Relaxed structures: Nb2WCo4Ag

In Nb2WCo4Ag, a fraction x of the Ag atoms was replaced by Cu. Every composition used one cell of 16 atoms with 2 of these sites, and the atoms and the lattice relaxed.

Nb4W2Co8CuAg (Fmmm), relaxed in PBEsol (VASP):
{"group": "Fmmm", "cell": {"a": 7.395, "b": 7.452, "c": 14.937}, "sites": [["Ag", "4a", 0, 0, 0], ["Co", "8f", 0.25, 0.25, 0.25], ["Co", "8i", 0, 0, 0.2472], ["Co", "16n", 0.2499, 0, 0.1316], ["Cu", "4b", 0, 0, 0.5], ["Nb", "16m", 0, 0.2407, 0.3635], ["W", "8e", 0.25, 0.25, 0]]}
